Relaxed structures from a DFT study of interstitial Ti in Si2ON2 (Cmc21)

They can include metastable forms and reference structures, such as a clean host or a free molecule. Learned potentials proposed many of the starting structures, and made any amorphous part.

A periodic cell (N32O16Si32Ti, charge -1, atomic moments summing to 2.2 μB), relaxed in r2SCAN:
81
Lattice="8.8846 -5.5009 0 -8.8846 -5.5009 0 0 -5.5009 -9.712" pbc="T T T"
Si -7.311 -10.162 -9.69
Si 7.285 -10.161 -9.687
Si -2.854 -7.396 -9.705
Si 2.822 -7.398 -9.705
O -4.482 -12.572 -9.475
O 4.451 -12.565 -9.482
O -0.016 -9.925 -9.519
O -0.013 -15.206 -9.432
N -2.578 -14.431 -8.961
N 2.554 -14.435 -8.963
N -7 -11.678 -8.993
N -1.979 -11.683 -8.957
N 1.945 -11.687 -8.959
N 6.969 -11.677 -8.991
N -2.494 -8.919 -8.969
N 2.46 -8.921 -8.971
O -0.016 -7.659 -7.672
Si -1.2 -6.475 -7.373
Si 1.169 -6.474 -7.374
Si -1.594 -11.844 -7.29
Si 1.561 -11.846 -7.292
Si -5.935 -9.083 -7.278
Si 5.903 -9.08 -7.277
Si -2.776 -9.025 -7.277
Si 2.743 -9.025 -7.28
O -0.017 -12.3 -7.086
Ti -0.025 -4.269 -7.093
O -4.353 -9.326 -7.016
O 4.32 -9.323 -7.021
N 2.521 -13.053 -6.535
N -2.556 -13.05 -6.534
N -6.825 -10.305 -6.511
N -1.887 -10.319 -6.538
N 1.858 -10.322 -6.539
N 6.784 -10.304 -6.506
N -2.381 -7.534 -6.525
N 2.35 -7.534 -6.526
Si -1.58 -10.167 -4.854
Si 1.554 -10.17 -4.855
Si -5.99 -7.407 -4.861
Si -2.827 -7.394 -4.895
Si 2.798 -7.395 -4.896
Si 5.96 -7.403 -4.859
Si -1.652 -4.659 -4.876
Si 1.617 -4.661 -4.878
O -0.017 -4.264 -4.81
O -4.412 -7.094 -4.634
O 4.382 -7.091 -4.632
O -0.013 -9.886 -4.548
N -2.001 -11.663 -4.098
N 1.972 -11.667 -4.1
N -6.398 -8.905 -4.086
N -2.483 -8.907 -4.108
N 2.459 -8.91 -4.111
N 6.369 -8.9 -4.083
N -1.936 -6.155 -4.083
N 1.901 -6.158 -4.085
Si -2.863 -9.059 -2.438
Si 2.834 -9.06 -2.439
Si -7.32 -6.315 -2.429
Si -1.593 -6.305 -2.413
Si 1.558 -6.307 -2.415
Si 7.294 -6.312 -2.428
Si -2.9 -3.554 -2.42
Si 2.872 -3.558 -2.422
O -0.013 -12.159 -2.234
O -4.437 -9.394 -2.2
O 4.409 -9.387 -2.196
O -0.017 -6.615 -2.152
N -1.93 -10.291 -1.674
N 1.904 -10.294 -1.676
N -6.39 -7.553 -1.68
N -2.516 -7.551 -1.67
N 2.481 -7.553 -1.672
N 6.365 -7.55 -1.678
N -1.987 -4.803 -1.668
N 1.955 -4.805 -1.67
Si -2.917 -7.415 0
Si 2.886 -7.416 -0.003
Si -1.597 -4.67 0
Si 1.564 -4.673 -0.001

A periodic cell (N32O16Si32Ti, charge +1, atomic moments summing to 2.3 μB), relaxed in r2SCAN:
81
Lattice="8.8846 -5.5009 0 -8.8846 -5.5009 0 0 -5.5009 -9.712" pbc="T T T"
O 0 -15.374 -9.568
O -4.436 -12.614 -9.441
O 4.425 -12.606 -9.443
O -0.005 -9.801 -9.447
Ti -0.021 -13.217 -9.003
N -6.936 -11.707 -8.952
N -1.892 -11.703 -8.96
N 1.874 -11.714 -8.963
N 6.927 -11.7 -8.951
N 2.517 -8.957 -8.956
N -2.525 -8.949 -8.954
N -2.41 -14.415 -8.945
N 2.42 -14.426 -8.948
Si -6.054 -9.083 -7.272
Si -2.907 -9.065 -7.28
Si 2.899 -9.071 -7.282
Si 6.048 -9.078 -7.271
Si -1.576 -6.339 -7.273
Si 1.567 -6.343 -7.275
Si -1.624 -11.792 -7.239
Si 1.611 -11.798 -7.241
O -0.007 -12.056 -7.064
O -4.479 -9.402 -7.068
O 4.473 -9.402 -7.075
O -0.005 -6.684 -7.052
N -2.499 -13.064 -6.512
N 2.486 -13.07 -6.514
N -6.968 -10.326 -6.526
N -1.995 -10.301 -6.507
N 1.988 -10.308 -6.51
N 6.961 -10.321 -6.525
N -2.526 -7.562 -6.527
N 2.515 -7.567 -6.528
Si 2.873 -7.422 -4.851
Si -1.582 -10.162 -4.841
Si 1.575 -10.167 -4.843
Si -6.018 -7.428 -4.838
Si -2.883 -7.417 -4.849
Si 6.008 -7.423 -4.836
Si -1.569 -4.674 -4.847
Si 1.561 -4.678 -4.848
O -0.003 -9.839 -4.636
O -4.452 -7.091 -4.59
O 4.441 -7.091 -4.59
O -0.003 -4.341 -4.583
N -1.937 -11.684 -4.101
N 1.927 -11.69 -4.102
N -6.39 -8.942 -4.099
N -2.512 -8.929 -4.095
N 2.506 -8.934 -4.097
N 6.384 -8.937 -4.098
N -1.947 -6.184 -4.102
N 1.936 -6.189 -4.103
Si -2.9 -9.085 -2.434
Si 2.891 -9.089 -2.435
Si -7.316 -6.343 -2.431
Si -1.576 -6.34 -2.435
Si 1.566 -6.344 -2.437
Si 7.306 -6.34 -2.43
Si -2.863 -3.59 -2.426
Si 2.854 -3.595 -2.427
O -0.005 -12.141 -2.16
O -4.463 -9.421 -2.165
O 4.455 -9.419 -2.164
O -0.006 -6.706 -2.189
N -1.984 -10.335 -1.681
N 1.978 -10.34 -1.683
N -6.394 -7.584 -1.67
N -2.521 -7.572 -1.681
N 2.508 -7.577 -1.682
N 6.383 -7.58 -1.669
N -1.928 -4.829 -1.671
N 1.919 -4.834 -1.671
Si -2.875 -7.426 -0.013
Si 2.865 -7.432 -0.014
Si -7.279 -4.728 -0.027
Si -1.566 -4.654 -0.003
Si 1.555 -4.66 -0.003
Si 7.277 -4.724 -0.027
Si -2.886 -1.938 -0.001
Si 2.875 -1.946 -0.002

A periodic cell (N32O16Si32Ti, charge +3, atomic moments summing to 0.9 μB), relaxed in r2SCAN:
81
Lattice="8.8846 -5.5009 0 -8.8846 -5.5009 0 0 -5.5009 -9.712" pbc="T T T"
Si -2.837 -7.426 -9.711
Si 2.828 -7.425 -9.711
O -0.004 -15.12 -9.547
O -4.482 -12.58 -9.412
O 4.473 -12.579 -9.412
O -0.004 -9.902 -9.433
Ti -0.003 -13.068 -9.322
N -1.855 -11.756 -9.017
N 1.847 -11.756 -9.017
N -6.991 -11.675 -8.95
N 6.983 -11.675 -8.95
N -2.495 -8.943 -8.953
N 2.485 -8.942 -8.952
N -2.386 -14.369 -8.932
N 2.377 -14.369 -8.933
O -0.005 -12.312 -7.356
Si -1.644 -11.834 -7.262
Si 1.635 -11.833 -7.262
Si -6.027 -9.092 -7.251
Si -2.873 -9.071 -7.278
Si 2.864 -9.071 -7.278
Si 6.018 -9.092 -7.251
Si -1.567 -6.333 -7.254
Si 1.557 -6.333 -7.255
O -4.451 -9.428 -7.107
O 4.442 -9.428 -7.108
O -0.005 -6.673 -7.017
N -2.525 -13.07 -6.51
N 2.516 -13.069 -6.51
N -6.962 -10.319 -6.509
N -1.922 -10.328 -6.541
N 1.913 -10.327 -6.541
N 6.952 -10.32 -6.508
N -2.509 -7.57 -6.522
N 2.5 -7.569 -6.522
Si -1.575 -10.183 -4.842
Si 1.566 -10.182 -4.842
Si -5.981 -7.421 -4.824
Si -2.851 -7.422 -4.839
Si 2.841 -7.422 -4.839
Si 5.972 -7.422 -4.824
Si -1.56 -4.665 -4.828
Si 1.551 -4.664 -4.827
O -0.005 -9.855 -4.611
O -4.416 -7.064 -4.578
O 4.407 -7.065 -4.577
O -0.004 -4.279 -4.578
N -1.943 -11.698 -4.104
N 1.934 -11.698 -4.104
N -2.518 -8.951 -4.107
N -6.353 -8.948 -4.101
N 2.508 -8.95 -4.106
N 6.344 -8.949 -4.101
N -1.854 -6.214 -4.076
N 1.845 -6.213 -4.076
Si -2.9 -9.108 -2.447
Si 2.89 -9.108 -2.447
Si -7.322 -6.348 -2.435
Si -1.579 -6.345 -2.394
Si 1.569 -6.344 -2.394
Si 7.312 -6.348 -2.434
Si -2.882 -3.584 -2.428
Si 2.872 -3.584 -2.427
O -0.005 -12.145 -2.153
O -4.454 -9.426 -2.132
O 4.444 -9.427 -2.132
O -0.005 -6.738 -1.829
N -1.961 -10.332 -1.677
N 1.95 -10.332 -1.678
N -6.395 -7.579 -1.667
N -2.522 -7.593 -1.671
N 2.513 -7.592 -1.671
N 6.386 -7.58 -1.667
N -1.933 -4.823 -1.678
N 1.923 -4.823 -1.678
Si -2.957 -7.431 -0.029
Si 2.948 -7.43 -0.029
Si -7.276 -4.694 -0.026
Si 7.267 -4.694 -0.026
Si -1.574 -4.639 -0.022
Si 1.565 -4.639 -0.022

A periodic cell (N32O16Si32Ti, charge +3, atomic moments summing to 0.9 μB), relaxed in r2SCAN:
81
Lattice="8.8846 -5.5009 0 -8.8846 -5.5009 0 0 -5.5009 -9.712" pbc="T T T"
O 4.512 -12.599 -9.571
O -4.465 -12.605 -9.549
O 0.028 -9.889 -9.426
N -2.492 -14.436 -8.981
N 2.557 -14.449 -8.981
N -6.969 -11.699 -9.01
N -1.936 -11.707 -8.983
N 1.984 -11.72 -8.982
N 7.017 -11.685 -9.011
N -2.459 -8.959 -9
N 2.515 -8.972 -8.999
Si -1.537 -11.863 -7.31
Si 1.59 -11.874 -7.309
Si -5.949 -9.11 -7.297
Si -2.821 -9.102 -7.322
Si 2.878 -9.111 -7.321
Si 6.008 -9.099 -7.298
Si -1.54 -6.34 -7.312
Si 1.591 -6.35 -7.311
O 0.026 -12.235 -7.075
O -4.383 -9.462 -7.058
O 4.443 -9.459 -7.063
O 0.024 -6.677 -7.059
N -2.509 -13.078 -6.568
N 2.559 -13.09 -6.568
N -6.914 -10.338 -6.576
N -1.838 -10.316 -6.558
N 1.9 -10.329 -6.555
N 6.973 -10.327 -6.577
N -2.487 -7.576 -6.583
N 2.534 -7.588 -6.581
Si -1.564 -10.183 -4.884
Si 1.625 -10.193 -4.883
Si -5.974 -7.461 -4.899
Si -2.855 -7.416 -4.919
Si 2.91 -7.423 -4.918
Si 6.028 -7.449 -4.899
Si -1.533 -4.683 -4.909
Si 1.589 -4.694 -4.909
O -4.415 -7.127 -4.601
O 4.468 -7.117 -4.601
O 0.029 -4.371 -4.635
O 0.033 -9.814 -4.371
N -1.924 -11.697 -4.151
N 1.978 -11.71 -4.151
N -1.912 -6.199 -4.151
N -6.381 -8.958 -4.142
N -2.474 -8.93 -4.124
N 2.541 -8.94 -4.126
N 6.438 -8.946 -4.142
N 1.959 -6.212 -4.149
Si -2.992 -9.055 -2.492
Si 3.05 -9.066 -2.492
Si -1.564 -6.381 -2.493
Si 1.608 -6.388 -2.492
Si -7.237 -6.338 -2.495
Si 7.296 -6.326 -2.495
Si -2.733 -3.613 -2.47
Si 2.793 -3.627 -2.47
O 0.021 -7.06 -2.316
O 0.03 -11.709 -2.225
Ti 0.039 -9.263 -2.223
O -4.31 -3.931 -2.174
O 4.371 -3.948 -2.184
N 1.997 -10.265 -1.754
N -1.93 -10.248 -1.757
N -6.465 -7.613 -1.699
N -2.497 -7.597 -1.707
N 2.521 -7.62 -1.705
N 6.524 -7.601 -1.7
N -1.793 -4.865 -1.722
N 1.852 -4.877 -1.72
O 0.033 -9.74 -0.189
Si -2.886 -7.418 -0.019
Si 2.935 -7.428 -0.02
Si -7.201 -4.681 -0.021
Si -1.525 -4.708 -0.015
Si 1.579 -4.718 -0.013
Si 7.262 -4.669 -0.023
Si -2.797 -1.953 -0.033
Si 2.849 -1.965 -0.03

A periodic cell (N32O16Si32Ti, charge +3, atomic moments summing to 0.9 μB), relaxed in r2SCAN:
81
Lattice="8.8846 -5.5009 0 -8.8846 -5.5009 0 0 -5.5009 -9.712" pbc="T T T"
O 0.003 -14.953 -9.564
Ti 0.003 -12.691 -9.499
O 0.002 -10.384 -9.496
O -4.55 -12.588 -9.427
O 4.556 -12.586 -9.431
N -2.526 -14.426 -8.956
N 2.532 -14.425 -8.956
N -1.977 -11.767 -8.999
N 1.982 -11.767 -8.998
N -7.07 -11.65 -8.971
N 7.076 -11.651 -8.971
N -2.368 -8.912 -8.945
N 2.372 -8.912 -8.945
O 0.002 -12.283 -7.445
Si -1.651 -11.853 -7.269
Si 1.656 -11.853 -7.269
Si -5.963 -9.103 -7.27
Si -2.812 -9.064 -7.278
Si 2.816 -9.064 -7.278
Si 5.967 -9.103 -7.27
Si -1.548 -6.307 -7.263
Si 1.553 -6.306 -7.263
O -4.384 -9.423 -7.096
O 4.388 -9.424 -7.097
O 0.003 -6.627 -6.952
N -2.527 -13.086 -6.518
N 2.53 -13.085 -6.518
N -6.915 -10.31 -6.52
N -1.882 -10.335 -6.546
N 1.886 -10.335 -6.546
N 6.92 -10.31 -6.52
N -2.481 -7.558 -6.537
N 2.486 -7.557 -6.537
Si -2.846 -7.417 -4.86
Si 2.851 -7.417 -4.86
Si -1.562 -10.18 -4.846
Si 1.567 -10.18 -4.846
Si -5.974 -7.42 -4.835
Si 5.98 -7.42 -4.835
Si -1.562 -4.652 -4.85
Si 1.568 -4.652 -4.849
O 0.003 -9.851 -4.586
O -4.409 -7.064 -4.596
O 4.415 -7.064 -4.596
O 0.003 -4.285 -4.618
N -1.943 -11.692 -4.114
N 1.948 -11.691 -4.113
N -6.348 -8.94 -4.104
N -2.505 -8.94 -4.118
N 2.51 -8.94 -4.118
N 6.353 -8.94 -4.104
N -1.869 -6.199 -4.097
N 1.874 -6.199 -4.097
Si -2.874 -9.102 -2.454
Si 2.879 -9.102 -2.453
Si -7.322 -6.332 -2.447
Si -1.596 -6.332 -2.426
Si 1.6 -6.332 -2.426
Si 7.327 -6.333 -2.447
Si -2.884 -3.564 -2.437
Si 2.889 -3.564 -2.436
O 0.003 -12.155 -2.181
O -4.435 -9.394 -2.138
O 4.44 -9.393 -2.139
O 0.002 -6.7 -1.927
N -1.929 -10.318 -1.686
N 1.934 -10.318 -1.686
N -6.41 -7.571 -1.679
N -2.497 -7.588 -1.657
N 2.5 -7.588 -1.656
N 6.416 -7.572 -1.679
N -1.955 -4.82 -1.688
N 1.96 -4.821 -1.688
Si -3.026 -7.47 -0.025
Si 3.031 -7.47 -0.026
Si -1.627 -4.697 -0.033
Si 1.632 -4.697 -0.032
Si -7.302 -4.63 -0.027
Si 7.308 -4.63 -0.028
Si -2.75 -1.897 -0.007
Si 2.755 -1.897 -0.007

A periodic cell (N32O16Si32Ti, charge +2, atomic moments summing to 1.7 μB), relaxed in r2SCAN:
81
Lattice="8.8846 -5.5009 0 -8.8846 -5.5009 0 0 -5.5009 -9.712" pbc="T T T"
Ti 0.002 -12.672 -9.614
O 0.003 -15.098 -9.515
O 0.002 -10.252 -9.522
O -4.528 -12.587 -9.446
O 4.533 -12.585 -9.448
N -2.535 -14.44 -8.961
N 2.541 -14.44 -8.961
N -7.038 -11.671 -8.964
N -1.983 -11.74 -8.974
N 1.989 -11.74 -8.973
N 7.044 -11.671 -8.964
N -2.407 -8.92 -8.946
N 2.411 -8.92 -8.946
O 0.002 -12.262 -7.306
Si -1.615 -11.85 -7.264
Si 1.62 -11.85 -7.264
Si -5.973 -9.097 -7.276
Si -2.826 -9.074 -7.277
Si 2.83 -9.074 -7.277
Si 5.978 -9.097 -7.276
Si -1.554 -6.316 -7.266
Si 1.559 -6.316 -7.266
O -4.398 -9.421 -7.072
O 4.402 -9.423 -7.073
O 0.003 -6.635 -6.965
N -2.52 -13.083 -6.522
N 2.524 -13.083 -6.521
N -6.921 -10.313 -6.528
N -1.896 -10.331 -6.535
N 1.9 -10.331 -6.534
N 6.926 -10.313 -6.528
N -2.487 -7.564 -6.535
N 2.493 -7.564 -6.535
Si -2.859 -7.42 -4.862
Si 2.864 -7.42 -4.862
Si -1.568 -4.657 -4.858
Si 1.573 -4.657 -4.858
Si -1.564 -10.176 -4.845
Si 1.568 -10.176 -4.845
Si -5.989 -7.421 -4.844
Si 5.994 -7.421 -4.843
O 0.002 -9.853 -4.583
O -4.423 -7.08 -4.598
O 4.428 -7.08 -4.598
O 0.003 -4.316 -4.617
N -1.944 -11.688 -4.108
N 1.949 -11.688 -4.108
N -6.362 -8.936 -4.103
N -2.495 -8.933 -4.107
N 2.5 -8.932 -4.107
N 6.367 -8.936 -4.103
N -1.912 -6.187 -4.11
N 1.917 -6.187 -4.11
Si -2.858 -9.092 -2.439
Si 2.863 -9.091 -2.438
Si -7.319 -6.332 -2.441
Si -1.597 -6.321 -2.446
Si 1.601 -6.321 -2.446
Si 7.324 -6.333 -2.441
Si -2.886 -3.565 -2.437
Si 2.891 -3.565 -2.437
O 0.003 -12.16 -2.184
O -4.427 -9.375 -2.152
O 4.431 -9.374 -2.153
O 0.002 -6.669 -2.094
N -1.932 -10.323 -1.678
N 1.936 -10.323 -1.678
N -6.408 -7.573 -1.677
N 6.414 -7.574 -1.677
N -1.974 -4.824 -1.685
N 1.978 -4.824 -1.685
N -2.466 -7.583 -1.645
N 2.47 -7.583 -1.645
Si -2.991 -7.457 -0.008
Si 2.996 -7.457 -0.008
Si -7.308 -4.651 -0.012
Si -1.625 -4.695 -0.025
Si 1.629 -4.695 -0.025
Si 7.314 -4.651 -0.012
Si -2.776 -1.909 -0.005
Si 2.782 -1.909 -0.005

A periodic cell (N32O16Si32Ti, charge +1, atomic moments summing to 2.3 μB), relaxed in r2SCAN:
81
Lattice="8.8846 -5.5009 0 -8.8846 -5.5009 0 0 -5.5009 -9.712" pbc="T T T"
Si 2.889 -12.904 -9.702
Si 1.579 -10.143 -9.707
O -0.006 -15.342 -9.458
O -4.42 -12.594 -9.47
O 4.46 -12.593 -9.454
O -0.005 -9.846 -9.505
N -2.51 -14.475 -8.98
N 2.492 -14.412 -8.965
N -6.925 -11.66 -8.967
N -1.91 -11.722 -8.981
N 1.957 -11.66 -8.964
N 6.975 -11.724 -8.984
N -2.516 -8.966 -8.98
N 2.499 -8.904 -8.958
Si -1.561 -11.868 -7.308
Si 1.585 -11.822 -7.297
Si -6.021 -9.068 -7.295
Si -2.89 -9.112 -7.314
Si 2.897 -9.069 -7.3
Si 6.029 -9.122 -7.304
Si -1.554 -6.369 -7.312
Si 1.588 -6.317 -7.302
O 0.016 -12.145 -7.033
O -4.459 -9.416 -7.042
O 4.455 -9.428 -7.035
O 0.021 -6.703 -7.045
N -1.988 -10.369 -6.561
N -2.489 -7.608 -6.557
N 2.538 -7.547 -6.551
N -2.475 -13.116 -6.548
N 2.517 -13.054 -6.536
N 6.961 -10.362 -6.548
N -6.956 -10.304 -6.538
N 1.963 -10.308 -6.544
Si -1.632 -10.246 -4.9
Si 1.581 -10.207 -4.891
Si -2.862 -7.46 -4.889
Si 6.031 -7.483 -4.879
Si -5.984 -7.404 -4.868
Si 2.893 -7.399 -4.883
Si -1.54 -4.697 -4.883
Si 1.585 -4.624 -4.868
O -0.031 -9.86 -4.709
O 4.459 -7.151 -4.598
O -4.411 -7.063 -4.613
O 0.014 -4.313 -4.606
Ti 0.158 -7.716 -4.184
N -1.933 -11.74 -4.12
N 1.965 -11.669 -4.103
N -2.511 -8.982 -4.128
N 6.379 -8.996 -4.124
N -6.354 -8.91 -4.106
N 2.353 -8.868 -4.097
N -1.835 -6.264 -4.138
N 1.951 -6.153 -4.105
Si -2.898 -3.602 -2.454
Si -2.851 -9.11 -2.439
Si 2.828 -9.056 -2.429
Si 7.318 -6.368 -2.441
Si -7.309 -6.317 -2.425
Si -1.589 -6.335 -2.415
Si 1.645 -6.267 -2.393
Si 2.9 -3.539 -2.428
O 4.402 -9.412 -2.276
O 0.01 -12.187 -2.21
O -4.424 -9.4 -2.181
O 0.032 -6.577 -2.235
N -1.93 -10.354 -1.695
N 1.914 -10.297 -1.679
N -2.467 -7.603 -1.683
N 6.378 -7.602 -1.695
N -6.355 -7.534 -1.68
N 2.524 -7.538 -1.667
N -1.992 -4.845 -1.68
N 1.977 -4.77 -1.662
Si -2.858 -7.453 -0.008
Si -7.319 -4.652 -0.002
Si -1.577 -4.695 -0.012
Si 7.321 -4.702 -0.017
Si -2.864 -1.947 -0.017
Si 2.889 -1.898 -0.004

A periodic cell (N32O16Si32Ti, charge +1, atomic moments summing to 2.3 μB), relaxed in r2SCAN:
81
Lattice="8.8846 -5.5009 0 -8.8846 -5.5009 0 0 -5.5009 -9.712" pbc="T T T"
Si 7.27 -10.272 -9.685
Si -2.845 -7.513 -9.708
O -0.017 -15.351 -9.575
O -4.383 -12.623 -9.556
O 0.018 -9.879 -9.484
O 4.484 -12.64 -9.442
N 2.5 -14.428 -8.97
N -1.887 -11.768 -8.962
N -6.899 -11.676 -8.972
N 1.986 -11.675 -8.972
N -2.487 -9.022 -8.961
N 6.368 -9.021 -8.951
N 2.518 -8.92 -8.971
N -1.898 -6.281 -8.952
Si -1.532 -11.907 -7.285
Si 1.598 -11.835 -7.3
Si -2.849 -9.156 -7.286
Si 6.014 -9.154 -7.271
Si -5.988 -9.081 -7.293
Si 2.88 -9.082 -7.295
Si -1.541 -6.407 -7.273
Si 1.606 -6.33 -7.292
O 0.042 -12.219 -7.043
O -4.428 -9.456 -7.048
O 4.438 -9.456 -7.025
O 0.041 -6.69 -7.047
N 2.553 -13.058 -6.551
N -6.94 -10.308 -6.55
N 2.553 -7.558 -6.55
N -2.462 -13.147 -6.534
N -1.91 -10.394 -6.535
N 6.946 -10.398 -6.531
N 1.911 -10.304 -6.549
N -2.467 -7.648 -6.53
Si -1.562 -10.234 -4.863
Si 1.578 -10.157 -4.873
Si -2.868 -7.481 -4.87
Si 6.054 -7.49 -4.864
Si -5.996 -7.411 -4.873
Si 2.925 -7.416 -4.882
Si -1.552 -4.736 -4.865
Si 1.594 -4.667 -4.874
O -4.422 -7.095 -4.6
O 4.496 -7.12 -4.608
O 0.015 -4.394 -4.609
O -0.002 -9.786 -4.537
N -1.879 -11.759 -4.113
N 1.939 -11.674 -4.126
N -2.549 -9.02 -4.134
N 6.393 -9.009 -4.106
N -6.379 -8.917 -4.116
N 2.527 -8.925 -4.13
N -1.903 -6.262 -4.113
N 2.016 -6.167 -4.121
Si -2.876 -9.162 -2.457
Si 2.899 -9.073 -2.457
Si -1.525 -6.369 -2.452
Si -7.315 -6.342 -2.455
Si 1.672 -6.294 -2.453
Si 7.328 -6.44 -2.437
Si -2.869 -3.663 -2.437
Si 2.88 -3.55 -2.446
O -4.44 -9.393 -2.159
O -8.866 -6.735 -2.162
O 0.084 -6.676 -2.214
O -4.444 -3.995 -2.184
Ti -0.163 -8.938 -2.007
N -1.956 -10.429 -1.672
N 1.863 -10.274 -1.722
N -2.318 -7.705 -1.669
N 6.394 -7.661 -1.674
N -6.349 -7.537 -1.696
N 2.583 -7.546 -1.694
N -1.937 -4.9 -1.674
N 1.963 -4.79 -1.686
Si -2.812 -7.5 -0.004
Si 2.91 -7.419 -0.004
Si -7.285 -4.675 0
Si -1.545 -4.746 0.001
Si 1.597 -4.666 -0.009
Si 2.912 -1.92 -0.023

A periodic cell (N32O16Si32Ti, atomic moments summing to 1.6 μB), relaxed in r2SCAN:
81
Lattice="8.8846 -5.5009 0 -8.8846 -5.5009 0 0 -5.5009 -9.712" pbc="T T T"
O 0.009 -15.35 -9.497
O -4.412 -12.587 -9.476
O 0.03 -9.851 -9.501
O 4.474 -12.508 -9.349
N -2.504 -14.449 -8.972
N -6.911 -11.653 -8.969
N -1.912 -11.684 -8.968
N 1.974 -11.671 -8.982
N 6.97 -11.699 -8.984
N 2.537 -8.919 -8.976
N 2.457 -14.38 -8.935
N -2.416 -8.91 -8.936
Si -1.547 -11.83 -7.301
Si 1.592 -11.818 -7.32
Si -5.998 -9.054 -7.3
Si -2.84 -9.079 -7.3
Si 2.875 -9.056 -7.301
Si 6.042 -9.084 -7.297
Si -1.545 -6.339 -7.319
Si 1.595 -6.298 -7.305
O -4.422 -9.377 -7.059
O 0.026 -12.151 -7.041
O 0.028 -6.638 -7.046
O 4.455 -9.415 -6.94
N 1.94 -10.299 -6.552
N 2.52 -7.541 -6.56
N -2.467 -13.078 -6.549
N 2.529 -13.04 -6.531
N -6.915 -10.297 -6.531
N -1.939 -10.331 -6.53
N 6.963 -10.332 -6.542
N -2.461 -7.573 -6.529
Si -1.582 -10.193 -4.861
Si 1.547 -10.122 -4.879
Si -5.997 -7.408 -4.873
Si -2.807 -7.433 -4.868
Si 2.876 -7.401 -4.881
Si 6.04 -7.434 -4.874
Si -1.516 -4.656 -4.87
Si 1.61 -4.654 -4.861
O 4.462 -7.112 -4.662
O -0.013 -9.832 -4.597
O -4.399 -6.956 -4.62
O 0.038 -4.296 -4.606
Ti 4.41 -10.144 -4.313
N 6.308 -8.992 -4.155
N 2.576 -8.943 -4.166
N -1.923 -11.71 -4.115
N 2.056 -11.606 -4.11
N -6.332 -8.908 -4.113
N -2.517 -8.945 -4.113
N -1.926 -6.165 -4.111
N 1.966 -6.17 -4.116
Si -2.846 -9.086 -2.423
Si 1.628 -6.351 -2.43
Si 7.318 -6.372 -2.433
Si -7.268 -6.27 -2.424
Si -1.542 -6.305 -2.418
Si 2.892 -3.56 -2.424
Si 3.234 -9.147 -2.273
Si -3.174 -3.669 -2.288
O 0.038 -12.125 -2.249
O -4.422 -9.38 -2.176
O 0.036 -6.638 -2.208
N -1.932 -10.34 -1.694
N 2.014 -10.289 -1.671
N -2.456 -7.576 -1.684
N 2.604 -7.557 -1.707
N 6.36 -7.589 -1.708
N -6.363 -7.544 -1.687
N -1.969 -4.822 -1.678
N 1.973 -4.811 -1.696
O -4.407 -3.74 -1.097
Si -2.843 -7.418 -0.012
Si 2.941 -7.414 -0.02
Si -1.552 -4.661 -0.019
Si 1.603 -4.667 -0.023
Si 7.325 -4.69 -0.021
Si -7.289 -4.634 -0.016
Si -2.885 -1.942 -0.024
Si 2.897 -1.893 -0.012

A periodic cell (N32O16Si32Ti, charge -1, atomic moments summing to 2.2 μB), relaxed in r2SCAN:
81
Lattice="8.8846 -5.5009 0 -8.8846 -5.5009 0 0 -5.5009 -9.712" pbc="T T T"
O -4.436 -12.633 -9.489
O 4.44 -12.636 -9.493
O -0.01 -9.885 -9.471
O -0.012 -15.251 -9.326
N -2.51 -14.479 -8.981
N 2.488 -14.442 -8.972
N -1.938 -11.722 -8.972
N 1.948 -11.686 -8.97
N -2.496 -8.956 -8.961
N 2.472 -8.919 -8.959
N 6.873 -11.682 -8.924
N -6.871 -11.645 -8.92
Si -1.577 -11.866 -7.298
Si 1.582 -11.834 -7.298
Si -6.003 -9.082 -7.311
Si -2.856 -9.107 -7.293
Si 2.845 -9.073 -7.294
Si 5.993 -9.11 -7.317
Si -1.588 -6.345 -7.291
Si 1.581 -6.317 -7.288
O 4.416 -9.411 -7.051
O 0 -6.621 -7.051
O 0.007 -12.223 -7.009
O -4.434 -9.42 -7.047
N 1.914 -10.313 -6.556
N -2.509 -13.106 -6.545
N 2.526 -13.067 -6.547
N -1.931 -10.353 -6.55
N 6.893 -10.35 -6.523
N -6.924 -10.312 -6.521
N -2.473 -7.608 -6.522
N 2.484 -7.568 -6.521
Si -1.555 -10.209 -4.862
Si 1.562 -10.17 -4.864
Si -2.852 -7.477 -4.855
Si -5.996 -7.379 -4.863
Si 2.864 -7.433 -4.853
Si 6.007 -7.419 -4.859
Si -1.623 -4.712 -4.868
Si 1.583 -4.684 -4.868
O -0.002 -9.753 -4.665
O -0.024 -4.309 -4.678
O -4.419 -7.123 -4.605
O 4.436 -7.083 -4.615
Ti 0.066 -13.007 -4.185
N 1.915 -11.68 -4.151
N -1.868 -11.738 -4.147
N -2.515 -8.988 -4.113
N -6.489 -8.876 -4.098
N 2.507 -8.94 -4.108
N 6.391 -8.944 -4.104
N -1.926 -6.221 -4.107
N 1.931 -6.18 -4.102
Si -2.863 -9.154 -2.432
Si 2.839 -9.126 -2.424
Si -1.583 -6.361 -2.422
Si 1.574 -6.331 -2.42
Si -2.867 -3.564 -2.413
Si 2.83 -3.526 -2.414
Si -7.695 -6.405 -2.27
Si 7.682 -6.441 -2.296
O -4.472 -9.384 -2.236
O 4.435 -9.394 -2.193
O -0.002 -6.649 -2.185
N -1.902 -10.362 -1.701
N 1.867 -10.323 -1.69
N -2.493 -7.616 -1.691
N 2.49 -7.581 -1.688
N 6.44 -7.587 -1.667
N -6.443 -7.546 -1.657
N -1.971 -4.852 -1.679
N 1.942 -4.816 -1.678
O -0.016 -0.971 -1.02
Si -2.868 -7.472 -0.018
Si 2.865 -7.442 -0.017
Si -7.371 -4.686 -0.013
Si -1.583 -4.698 -0.01
Si 1.568 -4.668 -0.007
Si 7.36 -4.725 -0.026
Si -2.86 -1.934 -0.017
Si 2.857 -1.903 -0.01
